Relaxed structures: HfB2

One point defect at a time was put into HfB2: B vacancy; Hf vacancy; N interstitial. The perfect cell has 54 atoms. Its lattice was held, and the atoms relaxed.

A neutral B vacancy in HfB2 (P-3m1), 54-atom cell, relaxed in r2SCAN:
{"group": "R3m", "cell": {"a": 9.41, "c": 20.873}, "sites": [["B", "3a", 0, 0, 0.137], ["B", "3a", 0, 0, 0.3055], ["B", "3a", 0, 0, 0.4721], ["B", "3a", 0, 0, 0.639], ["B", "3a", 0, 0, 0.8074], ["B", "9b", 0.2177, 0.4354, 0.639], ["B", "9b", 0.2215, 0.443, 0.8058], ["B", "9b", 0.2218, 0.4435, 0.1382], ["B", "9b", 0.2219, 0.4438, 0.3054], ["B", "9b", 0.2221, 0.4441, 0.4726], ["B", "9b", 0.2222, 0.4444, 0.9721], ["B", "18c", 0.0002, 0.333, 0.8056], ["B", "18c", 0.0004, 0.3319, 0.6389], ["Hf", "9b", 0.1103, 0.2207, 0.0542], ["Hf", "9b", 0.1106, 0.5553, 0.0552], ["Hf", "9b", 0.1109, 0.2217, 0.8905], ["Hf", "9b", 0.1109, 0.5555, 0.8889], ["Hf", "9b", 0.1111, 0.2222, 0.556], ["Hf", "9b", 0.1111, 0.2222, 0.722]]}

A neutral B vacancy in HfB2 (P-3m1), 54-atom cell, relaxed in PBEsol:
{"group": "R3m", "cell": {"a": 9.384, "c": 20.671}, "sites": [["B", "3a", 0, 0, 0.1371], ["B", "3a", 0, 0, 0.3055], ["B", "3a", 0, 0, 0.472], ["B", "3a", 0, 0, 0.639], ["B", "3a", 0, 0, 0.8073], ["B", "9b", 0.2178, 0.4356, 0.639], ["B", "9b", 0.2216, 0.4431, 0.8058], ["B", "9b", 0.2218, 0.4435, 0.1382], ["B", "9b", 0.222, 0.4439, 0.3054], ["B", "9b", 0.2221, 0.4442, 0.4726], ["B", "9b", 0.2222, 0.4444, 0.9722], ["B", "18c", 0.0002, 0.3331, 0.8056], ["B", "18c", 0.0003, 0.3321, 0.6389], ["Hf", "9b", 0.1104, 0.2208, 0.0543], ["Hf", "9b", 0.1106, 0.5553, 0.0552], ["Hf", "9b", 0.1108, 0.2217, 0.8904], ["Hf", "9b", 0.1109, 0.5555, 0.8888], ["Hf", "9b", 0.1111, 0.2222, 0.5559], ["Hf", "9b", 0.1111, 0.2222, 0.722]]}

A neutral Hf vacancy in HfB2 (P-3m1), 54-atom cell, relaxed in r2SCAN:
{"group": "R-3m", "cell": {"a": 9.41, "c": 20.873}, "sites": [["B", "18h", 0.1099, 0.2197, 0.9173], ["B", "18h", 0.11, 0.2199, 0.0829], ["B", "18h", 0.1102, 0.5551, 0.417], ["B", "18h", 0.1102, 0.5551, 0.2498], ["B", "18h", 0.1109, 0.5554, 0.9167], ["B", "18h", 0.1109, 0.5555, 0.0833], ["Hf", "3b", 0, 0, 0.5], ["Hf", "6c", 0, 0, 0.1667], ["Hf", "6c", 0, 0, 0.3334], ["Hf", "18f", 0, 0.3296, 0], ["Hf", "18g", 0, 0.3336, 0.5]]}

A neutral Hf vacancy in HfB2 (P-3m1), 54-atom cell, relaxed in PBEsol:
{"group": "R-3m", "cell": {"a": 9.384, "c": 20.671}, "sites": [["B", "18h", 0.1099, 0.2198, 0.9173], ["B", "18h", 0.11, 0.22, 0.0829], ["B", "18h", 0.1101, 0.555, 0.417], ["B", "18h", 0.1101, 0.5551, 0.2498], ["B", "18h", 0.1109, 0.5554, 0.9167], ["B", "18h", 0.1109, 0.5555, 0.0832], ["Hf", "3b", 0, 0, 0.5], ["Hf", "6c", 0, 0, 0.1667], ["Hf", "6c", 0, 0, 0.3334], ["Hf", "18f", 0, 0.33, 0], ["Hf", "18g", 0, 0.3336, 0.5]]}

A neutral N interstitial in HfB2 (P-3m1), 54-atom cell, relaxed in r2SCAN:
55
Lattice="0 5.433 6.9576 -4.7051 2.7165 -6.9576 -4.7051 -2.7165 6.9576" pbc="T T T"
Hf -4.708 2.723 -3.467
B -4.768 0.76 -1.766
B -1.563 0.76 -1.766
B -7.87 0.917 -1.767
B -3.165 1.356 -1.77
B -6.281 1.804 -1.769
N -3.165 2.716 -1.775
B -6.282 3.629 -1.772
B -3.165 4.077 -1.77
B -4.768 4.673 -1.775
B -4.752 6.382 -1.769
Hf -4.708 2.71 -0.076
Hf -1.623 2.71 -0.076
B -7.87 0.916 1.732
B -4.735 0.903 1.711
B -1.595 0.903 1.711
B -6.3 1.813 1.704
B -3.165 1.801 1.683
B -6.293 3.625 1.686
B -3.165 3.611 1.674
B -4.737 4.521 1.685
B -4.737 6.344 1.73
Hf -4.73 2.716 3.426
Hf -1.601 2.716 3.426
Hf -7.87 2.793 3.397
Hf -6.3 5.428 3.435
Hf -3.165 5.359 3.395
Hf -6.327 0.006 3.491
Hf -3.165 -0.002 3.452
B -4.754 -0.912 5.188
B -4.754 0.912 5.185
B -3.165 1.799 5.183
B -6.268 1.957 5.182
B -3.165 3.592 5.184
B -6.283 3.665 5.189
B -4.752 4.484 5.185
B -1.578 4.484 5.185
B -7.87 4.557 5.189
Hf -3.165 0.002 6.921
Hf -4.735 2.721 6.938
Hf -1.595 2.721 6.938
Hf -6.306 5.434 6.947
Hf -0.025 5.434 6.947
Hf -7.87 2.79 6.979
Hf -3.165 5.357 6.977
B -4.743 0.909 8.643
B -6.299 1.805 8.643
B -4.735 -0.903 8.662
B -3.165 1.818 8.652
B -6.299 3.628 8.688
B -3.165 3.615 8.679
B -7.87 4.539 8.699
B -4.743 4.524 8.688
B -1.588 4.524 8.688
Hf -4.735 2.712 10.393

A neutral N interstitial in HfB2 (P-3m1), 54-atom cell, relaxed in PBEsol:
55
Lattice="0 5.4178 6.8905 -4.692 2.7089 -6.8905 -4.692 -2.7089 6.8905" pbc="T T T"
Hf -4.693 2.715 -3.43
B -7.848 0.914 -1.75
B -3.156 1.346 -1.755
B -6.267 1.799 -1.753
N -3.156 2.709 -1.753
B -6.267 3.619 -1.755
B -3.156 4.072 -1.754
B -4.761 4.655 -1.758
B -4.736 6.364 -1.752
B -4.761 0.763 -1.75
B -1.552 0.763 -1.75
Hf -4.693 2.703 -0.078
Hf -1.62 2.703 -0.078
B -7.848 0.913 1.714
B -4.722 0.901 1.695
B -1.59 0.901 1.695
B -6.282 1.808 1.688
B -3.156 1.796 1.669
B -6.275 3.615 1.669
B -3.156 3.601 1.658
B -4.723 4.509 1.669
B -4.723 6.326 1.714
Hf -3.156 -0.001 3.42
Hf -4.717 2.709 3.394
Hf -1.596 2.709 3.394
Hf -7.848 2.785 3.364
Hf -3.156 5.343 3.363
Hf -6.283 5.412 3.403
Hf -6.312 0.006 3.461
B -4.738 -0.91 5.138
B -4.738 0.91 5.135
B -3.156 1.795 5.133
B -6.244 1.946 5.132
B -3.156 3.584 5.135
B -6.268 3.655 5.138
B -7.848 4.542 5.138
B -4.736 4.472 5.135
B -1.576 4.472 5.135
Hf -3.156 0.001 6.853
Hf -4.722 2.714 6.87
Hf -1.591 2.714 6.87
Hf -7.848 2.784 6.91
Hf -3.156 5.342 6.909
Hf -6.288 5.418 6.879
Hf -0.025 5.418 6.879
B -4.722 -0.901 8.578
B -4.73 0.906 8.559
B -6.281 1.801 8.559
B -3.156 1.813 8.567
B -6.281 3.617 8.604
B -3.156 3.605 8.596
B -7.848 4.526 8.615
B -4.73 4.511 8.604
B -1.583 4.511 8.604
Hf -4.722 2.703 10.294
